Relaxed structures: MgAl2CGe

In MgAl2CGe, every Mg atom was replaced by Cu, Zn or Cd. Each began in the structure of MgAl2CGe, and the atoms and the lattice relaxed within its symmetry.

ZnAl2CGe (P3m1), unstable to distortion according to a learned potential, relaxed in PBE (GPAW):
{"group": "P3m1", "cell": {"a": 3.322, "c": 8.906}, "sites": [["Al", "1b", "1/3", "2/3", 0.56], ["Al", "1c", "2/3", "1/3", 0.3025], ["C", "1b", "1/3", "2/3", 0.3416], ["Ge", "1c", "2/3", "1/3", 0.7771], ["Zn", "1a", 0, 0, 0.0187]]}

CdAl2CGe (P3m1), held on the lattice of MgAl2CGe, relaxed in PBE (GPAW):
{"group": "P3m1", "cell": {"a": 3.767, "c": 6.42}, "sites": [["Al", "1b", "1/3", "2/3", 0.5997], ["Al", "1c", "2/3", "1/3", 0.3232], ["C", "1b", "1/3", "2/3", 0.2885], ["Cd", "1a", 0, 0, 0.021], ["Ge", "1c", "2/3", "1/3", 0.7676]]}
